Relaxed structures: LaVO4

In LaVO4, one V atom in 4 was replaced by As, Rh or Lu. All runs used one cell of 24 atoms, in which the atoms and the lattice relaxed.

As substituting for V in LaVO4 (P21/c), 1 in 4, relaxed in HSE06:
24
Lattice="-6.7278 0.0146 -0.0051 -1.8178 0.0162 -6.8235 0.0157 -7.2715 0.013" pbc="T T T"
O -6.311 -2.842 -6.675
O -6.453 -5.665 -6.004
O -1.625 -1.171 -6.042
As -7.418 -2.44 -5.472
La -4.106 -2.481 -5.324
O -1.831 -3.639 -5.112
O -4.236 0.004 -5.135
La -1.945 -6.149 -4.906
V -5.374 -6.058 -4.761
O -4.447 -4.758 -4.19
O -6.373 -2.069 -4.214
O -6.46 -6.498 -3.551
O -2.062 -0.727 -3.265
O -2.174 -5.196 -2.597
O -4.089 -2.454 -2.647
V -3.155 -1.161 -2.059
La -6.574 -1.114 -1.921
O -4.292 -7.227 -1.682
O -6.672 -3.613 -1.684
La -4.415 -4.728 -1.493
V -1.114 -4.825 -1.335
O -0.214 -6.145 -0.752
O -2.083 -1.576 -0.819
O -2.21 -4.373 -0.141

As substituting for V in LaVO4 (P21/c), 1 in 4, relaxed in PBEsol:
24
Lattice="-6.6816 0.0183 -0.0074 -1.8077 0.014 -6.773 0.0197 -7.2348 0.0097" pbc="T T T"
O -6.251 -2.794 -6.669
O -6.444 -5.603 -5.971
O -1.64 -1.148 -6.002
As -7.357 -2.414 -5.437
La -4.054 -2.459 -5.28
O -1.821 -3.63 -5.057
O -4.208 0.002 -5.118
La -1.95 -6.11 -4.877
V -5.342 -6.01 -4.733
O -4.388 -4.716 -4.154
O -6.292 -2.043 -4.177
O -6.426 -6.443 -3.503
O -2.031 -0.739 -3.265
O -2.194 -5.196 -2.585
O -4.079 -2.459 -2.641
V -3.126 -1.17 -2.043
La -6.507 -1.113 -1.899
O -4.262 -7.188 -1.657
O -6.627 -3.585 -1.691
La -4.407 -4.714 -1.498
V -1.114 -4.815 -1.325
O -2.031 -1.595 -0.807
O -0.188 -6.133 -0.741
O -2.213 -4.372 -0.113

As substituting for V in LaVO4 (P21/c), 1 in 4, relaxed in r2SCAN:
24
Lattice="-6.7366 0.0162 0.003 -1.8119 0.0149 -6.8146 0.0175 -7.2759 0.0111" pbc="T T T"
O -6.315 -2.814 -6.69
O -6.479 -5.644 -5.994
O -1.624 -1.161 -6.032
As -7.409 -2.429 -5.462
La -4.082 -2.474 -5.306
O -1.811 -3.637 -5.097
O -4.246 0.005 -5.141
La -1.962 -6.141 -4.908
V -5.382 -6.049 -4.753
O -4.43 -4.751 -4.179
O -6.356 -2.059 -4.204
O -6.461 -6.481 -3.518
O -2.06 -0.742 -3.277
O -2.199 -5.217 -2.596
O -4.103 -2.465 -2.644
V -3.147 -1.175 -2.049
La -6.556 -1.125 -1.902
O -4.283 -7.234 -1.659
O -6.691 -3.616 -1.688
La -4.442 -4.742 -1.497
V -1.124 -4.841 -1.333
O -0.202 -6.162 -0.751
O -2.056 -1.601 -0.813
O -2.216 -4.399 -0.115

As substituting for V in LaVO4 (P21/c), 1 in 4, relaxed in r2SCAN+rVV10:
24
Lattice="-6.713 0.0175 0.0107 -1.7978 0.0151 -6.7779 0.0188 -7.2454 0.0109" pbc="T T T"
O -6.284 -2.784 -6.666
O -6.467 -5.604 -5.958
O -1.612 -1.147 -5.998
As -7.368 -2.41 -5.426
La -4.048 -2.458 -5.267
O -1.79 -3.619 -5.058
O -4.236 0.008 -5.123
La -1.964 -6.108 -4.887
V -5.365 -6.015 -4.726
O -4.404 -4.725 -4.152
O -6.311 -2.043 -4.173
O -6.434 -6.44 -3.481
O -2.048 -0.751 -3.269
O -2.205 -5.204 -2.583
O -4.088 -2.461 -2.627
V -3.125 -1.177 -2.032
La -6.515 -1.125 -1.878
O -6.674 -3.6 -1.681
O -4.256 -7.205 -1.632
La -4.438 -4.728 -1.492
V -1.126 -4.828 -1.326
O -2.029 -1.608 -0.804
O -0.194 -6.143 -0.749
O -2.209 -4.397 -0.097

Rh substituting for V in LaVO4 (P21/c), 1 in 4, relaxed in HSE06:
24
Lattice="-6.7427 -0.0568 -0.0974 -1.9148 0.0692 -6.8782 -0.0618 -7.2962 0.0911" pbc="T T T"
O -6.525 -2.863 -6.61
O -8.255 -0.902 -6.304
O -6.645 -5.685 -5.979
La -4.408 -2.499 -5.493
Rh -7.738 -2.242 -5.252
O -4.344 -0.003 -5.275
O -2.144 -3.566 -5.156
La -2.179 -6.061 -4.883
V -5.561 -6.117 -4.743
O -4.601 -4.834 -4.181
O -6.336 -2.118 -4.152
O -2.149 -1.056 -3.655
O -6.628 -6.644 -3.553
O -2.229 -5.266 -2.589
O -4.179 -2.519 -2.517
V -3.11 -1.248 -2.237
La -6.403 -1.175 -1.898
O -4.241 -7.262 -1.826
O -6.771 -3.688 -1.784
La -4.522 -4.755 -1.349
V -1.16 -4.848 -1.343
O -2.027 -1.54 -0.975
O -6.938 -6.155 -0.808
O -2.282 -4.417 -0.152

Rh substituting for V in LaVO4 (P21/c), 1 in 4, relaxed in PBEsol:
24
Lattice="-6.692 -0.0677 -0.0695 -1.8727 0.0427 -6.8202 -0.0735 -7.2488 0.0663" pbc="T T T"
O -6.464 -2.827 -6.602
O -8.172 -0.871 -6.23
O -6.618 -5.637 -5.93
La -4.339 -2.505 -5.439
O -2.118 -3.576 -5.155
Rh -7.658 -2.241 -5.192
O -4.291 -0.029 -5.222
La -2.181 -6.016 -4.864
V -5.529 -6.092 -4.695
O -4.557 -4.802 -4.122
O -6.241 -2.123 -4.089
O -2.091 -1.082 -3.633
O -6.611 -6.626 -3.504
O -2.259 -5.258 -2.579
O -4.137 -2.546 -2.505
V -3.058 -1.27 -2.207
O -4.211 -7.229 -1.813
O -6.722 -3.678 -1.785
La -6.317 -1.209 -1.838
La -4.505 -4.754 -1.356
V -1.162 -4.836 -1.342
O -1.97 -1.568 -0.931
O -6.859 -6.151 -0.8
O -2.279 -4.428 -0.117

Rh substituting for V in LaVO4 (P21/c), 1 in 4, relaxed in r2SCAN:
24
Lattice="-6.7563 -0.0672 -0.0633 -1.8839 0.0422 -6.851 -0.0732 -7.3017 0.0655" pbc="T T T"
O -6.523 -2.842 -6.629
O -8.262 -0.904 -6.244
O -6.659 -5.685 -5.959
La -4.374 -2.524 -5.451
O -2.12 -3.601 -5.161
Rh -7.72 -2.27 -5.214
O -4.338 -0.026 -5.236
La -2.188 -6.071 -4.888
V -5.573 -6.136 -4.719
O -4.606 -4.847 -4.139
O -6.303 -2.142 -4.112
O -2.104 -1.073 -3.621
O -6.652 -6.666 -3.525
O -2.263 -5.289 -2.588
O -4.157 -2.554 -2.531
V -3.089 -1.273 -2.211
O -4.245 -7.287 -1.818
O -6.795 -3.709 -1.781
La -6.392 -1.214 -1.847
La -4.541 -4.786 -1.374
V -1.173 -4.867 -1.347
O -2.006 -1.576 -0.933
O -6.945 -6.189 -0.798
O -2.289 -4.455 -0.123

Rh substituting for V in LaVO4 (P21/c), 1 in 4, relaxed in r2SCAN+rVV10:
24
Lattice="-6.7317 -0.0744 -0.0381 -1.8518 0.0252 -6.804 -0.0812 -7.2674 0.0497" pbc="T T T"
O -6.495 -2.813 -6.608
O -8.222 -0.9 -6.169
O -6.638 -5.657 -5.914
La -4.332 -2.528 -5.404
Rh -7.668 -2.272 -5.159
O -4.313 -0.04 -5.192
O -2.09 -3.598 -5.137
La -2.189 -6.044 -4.87
V -5.555 -6.119 -4.682
O -4.585 -4.831 -4.101
O -6.248 -2.146 -4.067
O -2.064 -1.08 -3.585
O -6.63 -6.645 -3.486
O -2.276 -5.281 -2.577
O -4.115 -2.565 -2.521
V -3.055 -1.283 -2.182
O -4.222 -7.268 -1.799
O -6.78 -3.706 -1.776
La -6.344 -1.236 -1.799
La -4.534 -4.781 -1.374
V -1.178 -4.855 -1.348
O -1.976 -1.589 -0.903
O -6.917 -6.179 -0.787
O -2.282 -4.459 -0.106

Lu substituting for V in LaVO4 (P21/c), 1 in 4, spin-polarized, relaxed in HSE06:
24
Lattice="-7.0117 0.1036 -0.242 -2.134 0.3105 -7.0941 0.1155 -7.246 0.2987" pbc="T T T"
O -6.574 -2.285 -6.763
O -2.026 -0.691 -6.444
La -4.191 -1.954 -6.033
O -6.949 -5.143 -5.838
O -4.621 -6.746 -5.545
O -2.483 -3.42 -5.331
Lu -8.076 -1.793 -5.248
La -2.38 -5.71 -5.08
V -5.908 -5.978 -4.747
O -6.072 -2.078 -4.258
O -7.018 0.081 -4.271
O -2.832 -0.9 -3.91
O -5.156 -4.992 -3.63
O -1.726 -5.142 -2.797
V -3.306 -1.02 -2.28
O -4.347 -2.331 -2.089
La -6.521 -0.921 -1.879
O -6.992 -3.3 -1.701
O -4.209 -6.964 -1.557
V -1.035 -4.716 -1.348
O -1.951 -1.246 -1.307
La -4.692 -4.587 -1.165
O -6.959 -5.796 -0.914
O -2.339 -4.35 -0.317

Lu substituting for V in LaVO4 (P21/c), 1 in 4, spin-polarized, relaxed in PBEsol:
24
Lattice="-6.9558 0.0919 -0.2407 -2.1177 0.3431 -7.0108 0.1017 -7.2012 0.3345" pbc="T T T"
O -6.548 -2.209 -6.666
O -2.039 -0.626 -6.352
La -4.223 -1.914 -5.948
O -6.953 -5.057 -5.685
O -4.652 -6.683 -5.556
O -2.486 -3.351 -5.238
Lu -8.006 -1.761 -5.205
La -2.461 -5.634 -4.98
V -5.873 -5.92 -4.656
O -6.039 -1.977 -4.219
O -6.946 0.061 -4.158
O -2.824 -0.785 -3.905
O -4.993 -4.969 -3.577
O -1.685 -5.159 -2.757
V -3.268 -1.004 -2.267
O -4.316 -2.341 -2.171
La -6.435 -0.952 -1.826
O -6.893 -3.313 -1.654
O -4.183 -6.917 -1.428
V -1.022 -4.71 -1.286
O -1.898 -1.306 -1.312
La -4.676 -4.524 -1.07
O -6.896 -5.798 -0.835
O -2.347 -4.346 -0.254

Lu substituting for V in LaVO4 (P21/c), 1 in 4, spin-polarized, relaxed in r2SCAN:
24
Lattice="-7.0031 0.095 -0.2652 -2.1552 0.319 -7.0694 0.107 -7.2534 0.3089" pbc="T T T"
O -6.602 -2.251 -6.773
O -2.054 -0.667 -6.418
La -4.23 -1.956 -6
O -6.995 -5.114 -5.807
O -4.68 -6.76 -5.612
O -2.489 -3.393 -5.285
Lu -8.075 -1.778 -5.27
La -2.463 -5.692 -5.041
V -5.927 -5.976 -4.756
O -6.107 -2.068 -4.26
O -7.021 0.078 -4.258
O -2.84 -0.836 -3.923
O -5.075 -5.01 -3.66
O -1.791 -5.163 -2.757
V -3.294 -1.022 -2.283
O -4.339 -2.358 -2.16
La -6.504 -0.948 -1.89
O -6.976 -3.332 -1.705
O -4.207 -6.981 -1.499
V -1.047 -4.739 -1.314
O -1.93 -1.298 -1.318
La -4.679 -4.589 -1.16
O -6.954 -5.832 -0.921
O -2.338 -4.388 -0.239

Lu substituting for V in LaVO4 (P21/c), 1 in 4, spin-polarized, relaxed in r2SCAN+rVV10:
24
Lattice="-6.9637 0.0845 -0.2868 -2.1663 0.3082 -7.0236 0.0971 -7.2286 0.3002" pbc="T T T"
O -6.587 -2.249 -6.792
O -2.069 -0.665 -6.377
La -4.226 -1.965 -5.954
O -6.997 -5.076 -5.791
O -4.707 -6.757 -5.643
Lu -8.035 -1.779 -5.263
O -2.487 -3.375 -5.226
La -2.506 -5.673 -5.009
V -5.922 -5.956 -4.767
O -6.088 -2.06 -4.24
O -7.006 0.087 -4.244
O -2.834 -0.802 -3.909
O -5.017 -5.008 -3.691
O -1.885 -5.146 -2.706
V -3.272 -1.032 -2.274
O -4.314 -2.375 -2.197
La -6.465 -0.966 -1.904
O -6.948 -3.347 -1.73
O -4.192 -6.98 -1.467
V -1.061 -4.738 -1.297
O -1.91 -1.333 -1.319
La -4.634 -4.593 -1.195
O -6.917 -5.839 -0.955
O -2.313 -4.406 -0.173
